Relaxed structures: Pt5AgCu3Al3

One point defect at a time was put into Pt5AgCu3Al3: Cu-on-Al antisite (next to 4 Cu and 8 Pt); Ag-on-Cu antisite (next to 2 Ag, 4 Al and 6 Pt); Cu vacancy (next to 4 Al and 8 Pt). The perfect cell has 24 atoms. Its lattice was held, and the atoms relaxed.

A neutral Cu-on-Al antisite (next to 4 Cu and 8 Pt) in Pt5AgCu3Al3 (P2/m), 24-atom cell, relaxed in PBEsol (VASP):
{"group": "C2/m", "cell": {"a": 11.147, "b": 7.125, "c": 8.85, "beta": 109.48}, "sites": [["Ag", "4f", 0.25, 0.25, 0.5], ["Al", "2b", 0, 0.5, 0], ["Al", "4i", 0.1613, 0, 0.683], ["Al", "4i", 0.1619, 0.5, 0.6802], ["Cu", "2a", 0, 0, 0], ["Cu", "4i", 0.0838, 0, 0.3245], ["Cu", "4i", 0.0845, 0.5, 0.3381], ["Cu", "4i", 0.2435, 0, 0.0006], ["Pt", "4h", 0, 0.2426, 0.5], ["Pt", "8j", 0.0809, 0.2564, 0.8344], ["Pt", "8j", 0.1691, 0.2567, 0.1683]]}

A neutral Ag-on-Cu antisite (next to 2 Ag, 4 Al and 6 Pt) in Pt5AgCu3Al3 (P2/m), 24-atom cell, relaxed in PBEsol (VASP):
24
Lattice="-5.5732 3.5626 -0.0549 -5.5732 -3.5626 -0.0549 2.8691 0 8.3716" pbc="T T T"
Al -11.138 0 -0.105
Cu -8.4 0 -0.074
Al -5.588 0 -0.028
Cu -2.749 0 -0.012
Pt -6.977 -1.776 1.336
Pt -4.193 -1.763 1.34
Pt -6.977 1.776 1.336
Pt -4.193 1.763 1.34
Al -8.435 0 2.604
Al -2.862 0 2.628
Cu -5.624 0 2.732
Cu 0.078 0 2.743
Pt -4.162 -1.694 4.116
Ag -1.335 -1.652 4.136
Pt -4.162 1.694 4.116
Ag -1.335 1.652 4.136
Ag -8.232 0 5.411
Al -5.449 0 5.62
Cu -2.743 0 5.57
Al 0.19 0 5.655
Pt -4.1 -1.746 6.946
Pt -4.1 1.746 6.946
Pt -1.291 -1.709 6.952
Pt -1.291 1.709 6.952

A neutral Cu vacancy (next to 4 Al and 8 Pt) in Pt5AgCu3Al3 (P2/m), 24-atom cell, relaxed in PBEsol (VASP):
{"group": "C2/m", "cell": {"a": 11.147, "b": 7.125, "c": 8.85, "beta": 109.48}, "sites": [["Ag", "4h", 0, 0.2507, 0.5], ["Al", "4i", 0.0844, 0.5, 0.3078], ["Al", "4i", 0.0898, 0, 0.3235], ["Al", "4i", 0.2418, 0.5, 0.9994], ["Cu", "2a", 0, 0, 0], ["Cu", "4i", 0.1641, 0.5, 0.668], ["Cu", "4i", 0.1684, 0, 0.6672], ["Pt", "4f", 0.25, 0.25, 0.5], ["Pt", "8j", 0.0816, 0.2465, 0.833], ["Pt", "8j", 0.1673, 0.248, 0.1638]]}
